Relaxed structures from a DFT study of In on B's site in BN (F-43m)

They can include metastable forms and reference structures, such as a clean host or a free molecule. Learned potentials proposed many of the starting structures, and made any amorphous part.

A periodic cell (B63InN64), relaxed in r2SCAN:
128
Lattice="-7.2194 0 7.2194 0 7.2194 7.2194 -7.2194 7.2194 0" pbc="T T T"
B -3.612 1.805 1.806
B -5.414 3.607 1.806
B -1.805 3.611 1.806
B -3.607 5.413 1.806
N -2.707 2.706 2.706
N -4.513 4.512 2.706
N -6.32 6.319 2.71
N -8.118 8.118 2.709
B -5.414 1.805 3.609
B -3.61 3.609 3.611
B -9.03 5.409 3.624
B -5.414 5.413 3.613
B -1.805 5.414 3.609
B -7.219 7.219 3.614
B -9.025 9.024 3.612
B -5.409 9.029 3.624
N -4.512 2.706 4.511
N -6.315 4.512 4.512
N -2.707 4.512 4.512
N -8.122 6.316 4.514
N -4.513 6.315 4.512
N -9.926 8.123 4.512
N -6.316 8.122 4.514
N -8.123 9.925 4.512
B -9.03 3.623 5.41
B -5.414 3.611 5.415
B -10.815 5.408 5.41
B -7.218 5.414 5.416
B -3.612 5.413 5.415
B -9.024 7.22 5.416
B -5.415 7.217 5.416
B -10.827 9.024 5.415
B -7.221 9.023 5.416
B -3.624 9.03 5.41
B -9.024 10.826 5.415
B -5.408 10.814 5.41
N -6.32 2.71 6.32
N -8.122 4.515 6.316
N -4.513 4.512 6.314
N -9.924 6.316 6.316
N -6.317 6.317 6.317
N -2.71 6.32 6.319
N -11.728 8.118 6.319
N -8.121 8.12 6.316
N -4.515 8.122 6.316
N -9.926 9.925 6.314
N -6.316 9.923 6.315
N -8.118 11.728 6.319
B -7.219 3.613 7.221
B -9.024 5.414 7.222
B -5.415 5.414 7.219
B -10.825 7.219 7.22
B -7.219 7.219 7.22
B -3.613 7.219 7.22
B -9.024 9.023 7.219
B -5.415 9.023 7.222
B -10.829 10.828 7.223
B -7.219 10.825 7.22
B -12.582 9.076 7.254
B -9.076 12.581 7.254
N -8.118 2.71 8.117
N -9.926 4.512 8.122
N -6.316 4.515 8.121
N -11.728 6.319 8.118
N -8.121 6.317 8.12
N -4.515 6.316 8.121
N -9.924 8.122 8.121
N -6.317 8.121 8.12
N -2.711 8.118 8.118
N -8.122 9.923 8.121
N -4.513 9.925 8.123
N -11.697 9.961 8.124
N -9.961 11.697 8.124
N -6.32 11.727 8.117
N -13.341 8.318 8.319
N -8.318 13.339 8.32
B -5.409 3.623 9.031
B -7.221 5.415 9.025
B -3.623 5.409 9.031
B -9.024 7.217 9.025
B -5.415 7.221 9.025
B -10.815 9.029 9.031
B -7.218 9.023 9.025
B -9.029 10.815 9.031
B -12.582 7.252 9.077
B -14.406 9.075 9.077
B -7.252 12.582 9.077
B -9.075 14.406 9.077
N -8.123 4.512 9.925
N -9.926 6.315 9.925
N -6.316 6.316 9.922
N -8.122 8.122 9.923
N -4.513 8.123 9.925
N -9.927 9.926 9.926
N -6.315 9.925 9.925
N -11.731 11.731 9.926
N -11.696 8.124 9.96
N -13.533 9.961 9.961
N -8.125 11.696 9.96
N -9.961 13.533 9.96
B -5.409 5.408 10.816
B -10.829 7.222 10.83
B -7.219 7.219 10.826
B -9.03 9.029 10.816
B -14.435 10.828 10.83
B -10.829 10.829 10.83
B -7.223 10.829 10.83
B -10.828 14.435 10.83
N -8.118 6.32 11.727
N -9.961 8.124 11.696
N -6.32 8.118 11.728
N -11.731 9.927 11.73
N -8.125 9.961 11.695
N -13.533 11.696 11.696
N -9.927 11.73 11.73
N -11.697 13.532 11.695
B -9.077 7.253 12.583
B -7.254 9.077 12.583
B -14.404 12.58 12.583
B -12.581 14.404 12.582
N -8.321 8.322 13.338
N -13.337 13.335 13.338
N -9.962 9.961 13.532
N -11.696 11.696 13.532
In -7.218 7.219 14.432
B -9.076 9.076 14.406
B -10.829 10.828 14.436
B -12.582 12.581 14.406

A periodic cell (B63InN64, charge +2, atomic moments summing to 1.7 μB), relaxed in r2SCAN:
128
Lattice="-7.2194 0 7.2194 0 7.2194 7.2194 -7.2194 7.2194 0" pbc="T T T"
B -3.61 3.609 0.004
In -7.219 7.218 0.006
B -3.615 1.81 1.809
B -5.409 3.603 1.809
B -1.81 3.615 1.809
B -3.604 5.408 1.809
N -2.708 2.707 2.707
N -4.512 4.511 2.707
N -6.319 6.319 2.709
N -8.119 8.119 2.708
B -3.611 0.011 3.609
B -5.411 1.808 3.606
B -1.81 1.811 3.614
B -7.21 3.608 3.609
B -3.61 3.609 3.609
B -0.01 3.61 3.609
B -9.027 5.41 3.626
B -5.409 5.408 3.614
B -1.808 5.41 3.606
B -7.219 7.219 3.616
B -3.608 7.207 3.609
B -5.411 9.027 3.625
N -4.512 2.707 4.512
N -6.314 4.512 4.512
N -2.707 4.511 4.512
N -8.122 6.316 4.513
N -4.512 6.314 4.512
N -9.926 8.123 4.512
N -6.316 8.121 4.513
N -8.124 9.925 4.512
B -3.605 1.809 5.409
B -9.029 3.626 5.411
B -5.41 3.614 5.409
B -1.809 3.604 5.409
B -10.813 5.409 5.412
B -7.217 5.415 5.415
B -3.614 5.409 5.409
B -9.023 7.221 5.415
B -5.416 7.216 5.415
B -7.222 9.022 5.415
B -3.626 9.028 5.412
B -5.41 10.812 5.411
N -6.319 2.711 6.32
N -8.122 4.514 6.317
N -4.512 4.512 6.314
N -9.924 6.316 6.317
N -6.317 6.317 6.316
N -2.71 6.319 6.32
N -11.729 8.119 6.32
N -8.121 8.121 6.316
N -4.514 8.121 6.317
N -9.926 9.926 6.314
N -6.317 9.923 6.317
N -8.119 11.727 6.32
B -7.22 3.619 7.22
B -3.61 3.609 7.204
B -9.023 5.416 7.222
B -5.417 5.416 7.217
B -10.82 7.218 7.22
B -7.219 7.219 7.219
B -3.619 7.219 7.22
B -9.022 9.021 7.217
B -5.416 9.022 7.222
B -12.579 9.079 7.229
B -7.219 10.819 7.22
B -9.079 12.578 7.229
N -8.12 2.711 8.12
N -9.926 4.512 8.124
N -6.316 4.515 8.122
N -11.728 6.318 8.12
N -8.121 6.317 8.122
N -4.515 6.316 8.122
N -9.924 8.121 8.122
N -6.317 8.121 8.122
N -2.711 8.119 8.12
N -8.122 9.923 8.122
N -4.513 9.925 8.124
N -11.697 9.96 8.132
N -9.96 11.697 8.132
N -6.319 11.726 8.12
N -13.331 8.328 8.329
N -8.327 13.329 8.329
B -5.412 3.627 9.027
B -7.222 5.416 9.023
B -3.628 5.411 9.027
B -9.022 7.216 9.023
B -5.417 7.222 9.023
B -10.81 9.026 9.027
B -7.216 9.021 9.023
B -9.027 10.81 9.027
B -12.579 7.229 9.075
B -14.426 9.08 9.076
B -7.232 12.577 9.076
B -9.079 14.428 9.075
N -8.124 4.512 9.927
N -9.926 6.314 9.927
N -6.317 6.316 9.926
N -8.122 8.121 9.926
N -4.513 8.123 9.927
N -9.927 9.926 9.927
N -6.315 9.925 9.927
N -11.731 11.731 9.927
N -11.697 8.131 9.961
N -13.527 9.961 9.961
N -8.131 11.696 9.961
N -9.961 13.526 9.96
B -5.412 5.411 10.812
B -7.219 7.219 10.822
B -9.027 9.027 10.812
B -10.829 10.829 10.827
N -8.119 6.319 11.732
N -9.96 8.13 11.699
N -6.32 8.118 11.732
N -11.731 9.926 11.731
N -8.13 9.961 11.698
N -13.528 11.696 11.698
N -9.927 11.731 11.731
N -11.698 13.527 11.699
B -9.078 7.235 12.581
B -7.239 9.079 12.58
B -14.419 12.578 12.58
B -12.58 14.422 12.581
N -8.327 8.329 13.342
N -13.331 13.328 13.342
N -9.963 9.963 13.531
N -11.695 11.694 13.531
B -9.083 9.083 14.417
B -12.575 12.574 14.417

A periodic cell (B63InN64, charge +1, atomic moments summing to 0.8 μB), relaxed in r2SCAN:
128
Lattice="-7.2194 0 7.2194 0 7.2194 7.2194 -7.2194 7.2194 0" pbc="T T T"
In -7.219 7.218 0.002
B -3.613 1.807 1.807
B -5.412 3.605 1.807
B -1.807 3.613 1.807
B -3.606 5.411 1.807
N -2.707 2.707 2.707
N -4.512 4.511 2.707
N -6.319 6.319 2.712
N -8.119 8.119 2.712
B -3.611 0.002 3.61
B -1.809 1.808 3.614
B -7.218 3.608 3.61
B -3.61 3.609 3.609
B -0.001 3.61 3.61
B -9.03 5.408 3.626
B -5.411 5.41 3.614
B -1.805 5.413 3.606
B -7.219 7.219 3.617
B -3.608 7.217 3.61
B -5.409 9.03 3.626
N -4.513 2.706 4.512
N -6.315 4.511 4.513
N -2.707 4.512 4.512
N -8.122 6.316 4.515
N -4.512 6.314 4.513
N -9.927 8.123 4.513
N -6.316 8.122 4.515
N -8.124 9.926 4.513
B -3.608 1.806 5.411
B -9.03 3.623 5.41
B -5.413 3.611 5.411
B -1.806 3.607 5.41
B -10.815 5.408 5.41
B -7.217 5.414 5.416
B -3.612 5.412 5.41
B -9.024 7.221 5.416
B -5.415 7.217 5.416
B -7.221 9.024 5.416
B -3.624 9.029 5.41
B -5.409 10.815 5.41
N -6.32 2.709 6.319
N -8.122 4.514 6.317
N -4.512 4.511 6.315
N -9.925 6.316 6.317
N -6.317 6.316 6.317
N -2.709 6.32 6.319
N -11.73 8.118 6.319
N -8.122 8.121 6.317
N -4.514 8.121 6.317
N -9.927 9.926 6.315
N -6.317 9.924 6.317
N -8.118 11.729 6.319
B -7.22 3.615 7.22
B -3.61 3.609 7.206
B -9.024 5.415 7.221
B -5.416 5.415 7.218
B -10.824 7.218 7.22
B -7.219 7.219 7.22
B -3.615 7.22 7.22
B -9.023 9.022 7.218
B -5.415 9.023 7.221
B -12.586 9.072 7.229
B -7.218 10.823 7.22
B -9.071 12.585 7.229
N -8.118 2.71 8.119
N -9.926 4.512 8.124
N -6.316 4.514 8.122
N -11.729 6.32 8.119
N -8.121 6.317 8.121
N -4.514 6.316 8.122
N -9.924 8.122 8.122
N -6.317 8.121 8.121
N -2.71 8.118 8.119
N -8.123 9.924 8.122
N -4.513 9.925 8.124
N -11.7 9.958 8.133
N -9.958 11.699 8.132
N -6.321 11.728 8.119
N -13.336 8.323 8.334
N -8.322 13.334 8.334
B -5.412 3.626 9.03
B -7.222 5.415 9.024
B -3.626 5.412 9.03
B -9.023 7.216 9.023
B -5.416 7.221 9.023
B -10.812 9.025 9.03
B -7.217 9.022 9.024
B -9.026 10.812 9.03
B -12.578 7.24 9.078
B -14.417 9.081 9.078
B -7.241 12.576 9.078
B -9.08 14.417 9.078
N -8.123 4.513 9.926
N -9.926 6.315 9.926
N -6.316 6.316 9.923
N -8.122 8.121 9.923
N -4.513 8.123 9.926
N -9.927 9.926 9.927
N -6.315 9.925 9.926
N -11.731 11.731 9.927
N -11.695 8.127 9.963
N -13.531 9.962 9.963
N -8.127 11.694 9.963
N -9.963 13.53 9.963
B -5.41 5.41 10.814
B -7.219 7.219 10.822
B -9.028 9.028 10.814
B -5.414 9.024 10.826
B -10.829 10.829 10.828
N -8.118 6.32 11.728
N -9.96 8.125 11.697
N -6.321 8.118 11.728
N -11.73 9.927 11.732
N -8.126 9.96 11.697
N -13.532 11.697 11.697
N -9.927 11.73 11.732
N -11.698 13.532 11.697
B -9.077 7.25 12.577
B -7.252 9.077 12.576
B -14.406 12.58 12.576
B -12.581 14.407 12.577
N -8.321 8.322 13.342
N -13.337 13.335 13.342
N -9.962 9.962 13.533
N -11.696 11.695 13.534
B -9.079 9.078 14.406
B -10.829 10.828 14.436
B -12.579 12.578 14.406

A periodic cell (B63InN64, charge +2), relaxed in HSE06:
128
Lattice="-7.2194 0 7.2194 0 7.2194 7.2194 -7.2194 7.2194 0" pbc="T T T"
B -3.61 3.609 0.006
In -7.219 7.218 0.004
B -3.617 1.811 1.81
B -5.408 3.6 1.811
B -1.811 3.618 1.811
B -3.602 5.407 1.81
N -2.707 2.707 2.706
N -4.512 4.511 2.706
N -6.32 6.319 2.709
N -8.119 8.119 2.709
B -3.611 0.014 3.61
B -5.411 1.808 3.606
B -1.812 1.812 3.617
B -7.207 3.607 3.611
B -3.61 3.609 3.61
B -0.012 3.611 3.611
B -9.027 5.41 3.628
B -5.407 5.406 3.617
B -1.808 5.41 3.607
B -7.219 7.219 3.621
B -3.608 7.204 3.61
B -5.411 9.028 3.628
N -4.513 2.706 4.512
N -6.315 4.512 4.511
N -2.707 4.512 4.511
N -8.122 6.316 4.512
N -4.513 6.315 4.511
N -9.926 8.123 4.511
N -6.316 8.122 4.512
N -8.123 9.925 4.511
B -3.604 1.809 5.408
B -9.029 3.626 5.412
B -5.41 3.615 5.408
B -1.809 3.603 5.408
B -10.812 5.409 5.413
B -7.217 5.416 5.417
B -3.615 5.409 5.408
B -9.022 7.221 5.417
B -5.417 7.217 5.417
B -7.221 9.021 5.417
B -3.626 9.029 5.412
B -5.409 10.812 5.412
N -6.32 2.711 6.319
N -8.123 4.514 6.315
N -4.513 4.513 6.313
N -9.924 6.316 6.315
N -6.317 6.317 6.316
N -2.71 6.32 6.319
N -11.728 8.118 6.319
N -8.122 8.121 6.316
N -4.514 8.122 6.315
N -9.926 9.925 6.314
N -6.316 9.923 6.315
N -8.118 11.726 6.319
B -5.359 1.861 7.217
B -7.22 3.623 7.22
B -3.61 3.609 7.197
B -9.022 5.416 7.223
B -5.418 5.417 7.217
B -1.861 5.357 7.217
B -10.816 7.218 7.22
B -7.219 7.219 7.22
B -3.622 7.22 7.22
B -9.021 9.02 7.217
B -5.417 9.021 7.223
B -7.218 10.815 7.22
N -8.12 2.713 8.118
N -9.926 4.513 8.123
N -6.316 4.515 8.122
N -11.726 6.318 8.117
N -8.121 6.317 8.121
N -4.514 6.316 8.122
N -9.924 8.122 8.122
N -6.317 8.121 8.121
N -2.712 8.12 8.117
N -8.123 9.923 8.122
N -4.513 9.925 8.123
N -11.699 9.959 8.135
N -9.959 11.698 8.135
N -6.319 11.724 8.118
N -13.324 8.334 8.337
N -8.333 13.323 8.337
B -5.413 3.63 9.029
B -7.222 5.418 9.023
B -3.631 5.412 9.028
B -9.021 7.216 9.023
B -5.418 7.221 9.023
B -10.808 9.025 9.028
B -7.216 9.02 9.023
B -9.026 10.807 9.029
B -7.216 1.865 9.078
B -12.576 7.218 9.077
B -1.863 7.219 9.077
B -7.223 12.572 9.078
N -8.123 4.513 9.926
N -9.925 6.315 9.926
N -6.316 6.316 9.925
N -8.122 8.122 9.925
N -4.513 8.123 9.926
N -9.926 9.926 9.927
N -6.316 9.925 9.926
N -11.731 11.731 9.927
N -11.699 8.133 9.958
N -13.526 9.96 9.958
N -8.132 11.697 9.958
N -9.959 13.524 9.958
B -5.412 5.411 10.813
B -7.219 7.219 10.82
B -9.026 9.027 10.813
B -10.829 10.828 10.829
N -8.118 6.32 11.732
N -9.96 8.131 11.698
N -6.321 8.118 11.732
N -11.731 9.927 11.73
N -8.13 9.961 11.697
N -13.528 11.696 11.698
N -9.927 11.73 11.73
N -11.698 13.526 11.698
B -9.08 7.234 12.579
B -7.238 9.081 12.578
B -14.42 12.576 12.578
B -12.578 14.423 12.579
N -8.326 8.328 13.348
N -13.332 13.329 13.348
N -9.964 9.963 13.53
N -11.694 11.694 13.53
B -9.087 9.087 14.417
B -12.571 12.57 14.417

A periodic cell (B63InN64), relaxed in HSE06:
128
Lattice="-7.2194 0 7.2194 0 7.2194 7.2194 -7.2194 7.2194 0" pbc="T T T"
B -3.612 1.805 1.806
B -1.805 3.612 1.806
B -3.607 5.414 1.806
N -2.707 2.706 2.706
N -4.513 4.512 2.706
N -6.32 6.32 2.709
N -8.118 8.118 2.709
B -3.61 3.609 3.611
B -9.03 5.408 3.623
B -5.414 5.414 3.613
B -1.805 5.414 3.608
B -7.219 7.219 3.614
B -3.61 7.221 3.61
B -9.024 9.024 3.613
B -5.409 9.03 3.623
B -7.217 10.828 3.61
N -4.513 2.706 4.512
N -6.316 4.513 4.512
N -2.707 4.512 4.512
N -8.123 6.315 4.513
N -4.513 6.315 4.512
N -9.926 8.123 4.512
N -6.316 8.122 4.513
N -8.123 9.925 4.512
B -9.03 3.622 5.409
B -5.414 3.611 5.415
B -10.816 5.407 5.41
B -7.218 5.414 5.416
B -3.611 5.414 5.415
B -9.024 7.22 5.416
B -5.415 7.218 5.416
B -10.827 9.024 5.415
B -7.22 9.023 5.416
B -3.622 9.03 5.41
B -9.024 10.826 5.415
B -5.408 10.816 5.41
N -6.32 2.71 6.319
N -8.123 4.514 6.315
N -4.513 4.513 6.315
N -9.924 6.315 6.315
N -6.317 6.317 6.316
N -2.71 6.32 6.319
N -11.728 8.118 6.319
N -8.121 8.121 6.316
N -4.514 8.122 6.315
N -9.925 9.925 6.315
N -6.316 9.924 6.315
N -8.118 11.728 6.319
B -7.219 3.613 7.22
B -9.024 5.414 7.221
B -5.415 5.414 7.219
B -10.825 7.219 7.22
B -7.219 7.219 7.22
B -3.613 7.219 7.221
B -9.024 9.023 7.219
B -5.415 9.023 7.221
B -10.829 10.828 7.222
B -7.219 10.824 7.22
B -12.582 9.076 7.254
B -9.076 12.581 7.254
N -8.119 2.71 8.118
N -9.926 4.512 8.122
N -6.316 4.514 8.122
N -11.728 6.319 8.118
N -8.121 6.317 8.12
N -4.514 6.315 8.122
N -9.924 8.122 8.122
N -6.317 8.121 8.12
N -2.71 8.118 8.118
N -8.123 9.924 8.122
N -4.513 9.925 8.122
N -11.697 9.96 8.123
N -9.961 11.696 8.123
N -6.32 11.727 8.117
N -13.343 8.316 8.317
N -8.316 13.341 8.318
B -5.409 3.621 9.031
B -7.22 5.414 9.025
B -3.622 5.408 9.031
B -9.024 7.218 9.025
B -5.415 7.22 9.025
B -10.817 9.029 9.031
B -7.218 9.023 9.025
B -9.03 10.816 9.031
B -5.414 10.826 9.025
B -12.582 7.251 9.077
B -14.406 9.075 9.077
B -7.252 12.582 9.077
B -9.075 14.405 9.077
N -8.123 4.512 9.925
N -9.926 6.315 9.925
N -6.316 6.315 9.923
N -8.123 8.122 9.923
N -4.513 8.123 9.925
N -9.927 9.926 9.926
N -6.315 9.925 9.925
N -11.731 11.731 9.926
N -11.697 8.123 9.96
N -13.534 9.961 9.96
N -8.124 11.696 9.96
N -9.961 13.534 9.96
B -5.408 5.408 10.817
B -7.219 7.219 10.826
B -9.03 9.03 10.817
B -5.414 9.024 10.828
B -10.829 10.828 10.83
B -7.222 10.829 10.83
B -10.829 14.436 10.83
N -8.118 6.32 11.727
N -9.961 8.123 11.696
N -6.32 8.118 11.727
N -11.731 9.926 11.73
N -8.124 9.961 11.696
N -13.534 11.696 11.696
N -9.927 11.731 11.73
N -11.697 13.534 11.696
B -9.077 7.253 12.582
B -7.253 9.076 12.583
B -14.404 12.58 12.583
B -12.581 14.404 12.582
N -8.319 8.319 13.34
N -13.339 13.338 13.34
N -9.962 9.961 13.533
N -11.696 11.696 13.533
In -7.219 7.219 14.434
B -9.076 9.076 14.406
B -10.829 10.828 14.437
B -12.582 12.581 14.406

A periodic cell (B63InN64, charge +1, net moment 1 μB), relaxed in HSE06:
128
Lattice="-7.2194 0 7.2194 0 7.2194 7.2194 -7.2194 7.2194 0" pbc="T T T"
In 0.001 -0.001 -0.001
B -3.614 1.807 1.807
B -5.411 3.604 1.807
B -1.808 3.614 1.807
B -3.605 5.411 1.807
N -2.707 2.707 2.706
N -4.512 4.511 2.706
N -6.32 6.319 2.713
N -8.119 8.118 2.714
B -3.611 0.003 3.611
B -1.81 1.809 3.616
B -7.216 3.607 3.611
B -3.61 3.609 3.609
B -0.003 3.611 3.611
B -9.03 5.407 3.627
B -5.41 5.409 3.616
B -7.219 7.219 3.62
B -3.608 7.215 3.611
B -5.408 9.03 3.627
N -4.513 2.706 4.511
N -6.315 4.512 4.513
N -2.706 4.512 4.511
N -8.123 6.315 4.514
N -4.512 6.315 4.513
N -9.926 8.123 4.513
N -6.316 8.123 4.514
N -8.123 9.926 4.513
B -3.607 1.806 5.41
B -9.03 3.622 5.41
B -5.413 3.612 5.41
B -1.806 3.607 5.41
B -10.816 5.408 5.41
B -7.218 5.414 5.418
B -3.612 5.413 5.41
B -9.024 7.22 5.418
B -5.415 7.217 5.418
B -7.221 9.023 5.418
B -3.622 9.03 5.41
B -5.408 10.816 5.41
N -6.322 2.709 6.318
N -8.123 4.513 6.315
N -4.512 4.512 6.315
N -9.925 6.315 6.315
N -6.317 6.316 6.317
N -2.709 6.321 6.318
N -11.73 8.117 6.318
N -8.122 8.121 6.317
N -4.513 8.122 6.315
N -9.926 9.926 6.315
N -6.316 9.924 6.315
N -8.117 11.728 6.318
B -7.221 3.617 7.22
B -3.61 3.609 7.202
B -9.023 5.415 7.222
B -5.417 5.416 7.219
B -10.822 7.217 7.22
B -7.219 7.219 7.221
B -3.617 7.22 7.22
B -9.022 9.021 7.219
B -5.415 9.023 7.222
B -12.588 9.07 7.221
B -7.218 10.821 7.22
B -3.61 10.828 7.218
B -9.07 12.587 7.221
N -8.118 2.711 8.118
N -9.926 4.512 8.122
N -6.316 4.514 8.122
N -11.728 6.32 8.118
N -8.121 6.317 8.12
N -4.514 6.315 8.122
N -9.925 8.122 8.122
N -6.317 8.121 8.12
N -2.71 8.118 8.118
N -8.123 9.924 8.122
N -4.513 9.925 8.122
N -11.702 9.956 8.135
N -9.956 11.701 8.135
N -6.321 11.727 8.118
N -13.336 8.322 8.336
N -8.322 13.335 8.336
B -5.414 3.627 9.032
B -7.222 5.416 9.024
B -3.627 5.414 9.032
B -9.022 7.216 9.024
B -5.416 7.221 9.024
B -10.812 9.024 9.032
B -7.217 9.021 9.024
B -9.025 10.811 9.032
B -12.576 7.235 9.08
B -14.421 9.082 9.08
B -7.237 12.574 9.08
B -9.082 14.422 9.08
N -8.123 4.513 9.925
N -9.926 6.315 9.925
N -6.316 6.315 9.923
N -8.123 8.122 9.923
N -4.513 8.123 9.925
N -9.927 9.926 9.927
N -6.315 9.925 9.925
N -11.731 11.731 9.927
N -11.697 8.127 9.962
N -13.531 9.961 9.962
N -8.127 11.696 9.962
N -9.961 13.53 9.962
B -9.025 5.413 10.825
B -5.41 5.41 10.816
B -7.219 7.219 10.821
B -9.028 9.028 10.816
B -5.414 9.024 10.825
B -10.829 10.828 10.83
N -8.118 6.32 11.727
N -9.96 8.125 11.696
N -6.321 8.117 11.727
N -11.731 9.927 11.731
N -8.125 9.96 11.696
N -13.533 11.696 11.696
N -9.927 11.73 11.731
N -11.698 13.532 11.696
B -9.076 7.251 12.575
B -7.252 9.076 12.575
B -14.405 12.58 12.575
B -12.582 14.406 12.575
N -8.317 8.318 13.347
N -13.341 13.339 13.347
N -9.962 9.961 13.534
N -11.696 11.696 13.534
B -9.08 9.08 14.406
B -12.578 12.577 14.406

A periodic cell (B63InN64, charge +2, net moment 2 μB), relaxed in DD-RSH-CAM:
128
Lattice="-7.2194 0 7.2194 0 7.2194 7.2194 -7.2194 7.2194 0" pbc="T T T"
B -3.61 3.609 0.005
B -3.618 1.812 1.811
B -5.407 3.6 1.811
B -1.812 3.618 1.811
B -3.602 5.406 1.811
B -5.353 7.214 1.86
N -2.708 2.708 2.707
N -4.511 4.51 2.707
N -6.319 6.318 2.706
N -8.12 8.12 2.706
B -3.612 0.014 3.611
B -5.411 1.808 3.607
B -1.813 1.813 3.617
B -7.207 3.606 3.611
B -3.61 3.609 3.61
B -0.012 3.612 3.611
B -9.028 5.409 3.629
B -5.406 5.405 3.617
B -1.808 5.41 3.607
B -7.219 7.219 3.622
B -3.607 7.204 3.611
B -5.411 9.028 3.629
N -4.512 2.707 4.511
N -6.314 4.511 4.51
N -2.707 4.511 4.511
N -8.122 6.316 4.511
N -4.512 6.313 4.51
N -9.927 8.124 4.51
N -6.316 8.122 4.511
N -8.125 9.926 4.51
B -3.604 1.81 5.407
B -9.029 3.625 5.412
B -5.409 3.615 5.407
B -1.81 3.603 5.407
B -10.813 5.409 5.413
B -7.216 5.416 5.418
B -3.615 5.408 5.407
B -9.023 7.222 5.418
B -5.416 7.216 5.418
B -7.222 9.022 5.418
B -3.626 9.029 5.413
B -5.409 10.812 5.412
N -6.319 2.711 6.318
N -8.122 4.514 6.315
N -4.512 4.511 6.312
N -9.925 6.316 6.315
N -6.317 6.316 6.315
N -2.71 6.318 6.318
N -11.729 8.119 6.318
N -8.122 8.121 6.315
N -4.514 8.121 6.315
N -9.927 9.926 6.312
N -6.317 9.923 6.315
N -8.12 11.727 6.318
B -5.356 1.863 7.212
B -7.219 3.623 7.221
B -3.61 3.609 7.197
B -9.022 5.416 7.224
B -5.417 5.417 7.218
B -1.863 5.355 7.212
B -10.816 7.219 7.221
B -7.219 7.219 7.221
B -3.622 7.219 7.221
B -9.021 9.021 7.218
B -5.417 9.021 7.224
B -7.219 10.815 7.221
N -8.12 2.713 8.118
N -9.926 4.513 8.124
N -6.316 4.515 8.121
N -11.726 6.317 8.118
N -8.121 6.317 8.121
N -4.514 6.316 8.121
N -9.924 8.122 8.121
N -6.317 8.121 8.121
N -2.712 8.12 8.118
N -8.123 9.923 8.121
N -4.513 9.925 8.124
N -11.699 9.959 8.134
N -9.959 11.698 8.134
N -6.318 11.725 8.118
N -13.321 8.338 8.339
N -8.337 13.319 8.339
B -5.413 3.631 9.029
B -7.222 5.418 9.024
B -3.631 5.412 9.028
B -9.02 7.216 9.024
B -5.418 7.222 9.024
B -10.807 9.026 9.028
B -7.216 9.02 9.024
B -9.026 10.807 9.029
B -7.22 1.868 9.081
B -1.866 7.223 9.079
B -7.219 12.57 9.081
N -8.124 4.513 9.926
N -9.926 6.314 9.926
N -6.317 6.317 9.925
N -8.122 8.121 9.925
N -4.513 8.124 9.926
N -9.926 9.925 9.926
N -6.314 9.925 9.926
N -11.732 11.732 9.926
N -11.699 8.132 9.956
N -13.527 9.96 9.957
N -8.131 11.697 9.957
N -9.959 13.525 9.956
B -5.412 5.411 10.814
B -7.219 7.219 10.822
B -9.026 9.026 10.814
B -10.829 10.829 10.83
N -8.118 6.32 11.731
N -9.959 8.129 11.698
N -6.321 8.118 11.731
N -11.732 9.926 11.73
N -8.128 9.96 11.698
N -13.53 11.697 11.698
N -9.926 11.731 11.73
N -11.699 13.528 11.698
B -9.08 7.235 12.579
B -7.239 9.081 12.578
B -14.419 12.576 12.578
B -12.578 14.422 12.579
N -8.326 8.328 13.349
N -13.332 13.329 13.349
N -9.963 9.963 13.532
N -11.695 11.694 13.532
In -7.219 7.219 14.436
B -9.086 9.087 14.416
B -12.572 12.57 14.416
